Relaxed structures: Y2CS

In Y2CS, every Y atom was replaced by Al, Sc, Er or Lu. Each began in the structure of Y2CS, and the atoms and the lattice relaxed within its symmetry.

Y2CS (R-3m), relaxed in PBEsol (VASP):
{"group": "R-3m", "cell": {"a": 3.677, "c": 18.806}, "sites": [["C", "3a", 0, 0, 0], ["S", "3b", 0, 0, 0.5], ["Y", "6c", 0, 0, 0.2622]]}

Y2CS (R-3m), relaxed in optB88-vdW (Quantum ESPRESSO):
{"group": "R-3m", "cell": {"a": 3.711, "c": 19.019}, "sites": [["C", "3a", 0, 0, 0], ["S", "3b", 0, 0, 0.5], ["Y", "6c", 0, 0, 0.2627]]}

Y2CS (R-3m), relaxed in r2SCAN-L (VASP):
{"group": "R-3m", "cell": {"a": 3.707, "c": 19.002}, "sites": [["C", "3a", 0, 0, 0], ["S", "3b", 0, 0, 0.5], ["Y", "6c", 0, 0, 0.2629]]}

Al2CS (R-3m), relaxed in r2SCAN (VASP):
{"group": "R-3m", "cell": {"a": 3.187, "c": 16.364}, "sites": [["Al", "6c", 0, 0, 0.2707], ["C", "3a", 0, 0, 0], ["S", "3b", 0, 0, 0.5]]}

Al2CS (R-3m), relaxed in optB88-vdW (Quantum ESPRESSO):
{"group": "R-3m", "cell": {"a": 3.211, "c": 16.496}, "sites": [["Al", "6c", 0, 0, 0.2706], ["C", "3a", 0, 0, 0], ["S", "3b", 0, 0, 0.5]]}

Al2CS (R-3m), relaxed in r2SCAN-L (VASP):
{"group": "R-3m", "cell": {"a": 3.183, "c": 16.344}, "sites": [["Al", "6c", 0, 0, 0.2707], ["C", "3a", 0, 0, 0], ["S", "3b", 0, 0, 0.5]]}

Sc2CS (R-3m), relaxed in r2SCAN (VASP):
{"group": "R-3m", "cell": {"a": 3.459, "c": 17.764}, "sites": [["C", "3a", 0, 0, 0], ["S", "3b", 0, 0, 0.5], ["Sc", "6c", 0, 0, 0.2643]]}

Sc2CS (R-3m), relaxed in r2SCAN-L (VASP):
{"group": "R-3m", "cell": {"a": 3.445, "c": 17.707}, "sites": [["C", "3a", 0, 0, 0], ["S", "3b", 0, 0, 0.5], ["Sc", "6c", 0, 0, 0.2642]]}

Lu2CS (R-3m), relaxed in PBEsol (VASP):
{"group": "R-3m", "cell": {"a": 3.568, "c": 18.306}, "sites": [["C", "3a", 0, 0, 0], ["Lu", "6c", 0, 0, 0.263], ["S", "3b", 0, 0, 0.5]]}

Lu2CS (R-3m), relaxed in r2SCAN-L (VASP):
{"group": "R-3m", "cell": {"a": 3.607, "c": 18.522}, "sites": [["C", "3a", 0, 0, 0], ["Lu", "6c", 0, 0, 0.2636], ["S", "3b", 0, 0, 0.5]]}

Lu2CS (R-3m), held on the lattice of Y2CS, relaxed in r2SCAN (VASP):
{"group": "R-3m", "cell": {"a": 3.72, "c": 19.062}, "sites": [["C", "3a", 0, 0, 0], ["Lu", "6c", 0, 0, 0.2646], ["S", "3b", 0, 0, 0.5]]}

Lu2CS (R-3m), held on the lattice of Y2CS, relaxed in PBEsol (VASP):
{"group": "R-3m", "cell": {"a": 3.677, "c": 18.806}, "sites": [["C", "3a", 0, 0, 0], ["Lu", "6c", 0, 0, 0.2641], ["S", "3b", 0, 0, 0.5]]}

Lu2CS (R-3m), held on the lattice of Y2CS, relaxed in r2SCAN-L (VASP):
{"group": "R-3m", "cell": {"a": 3.707, "c": 19.002}, "sites": [["C", "3a", 0, 0, 0], ["Lu", "6c", 0, 0, 0.2645], ["S", "3b", 0, 0, 0.5]]}
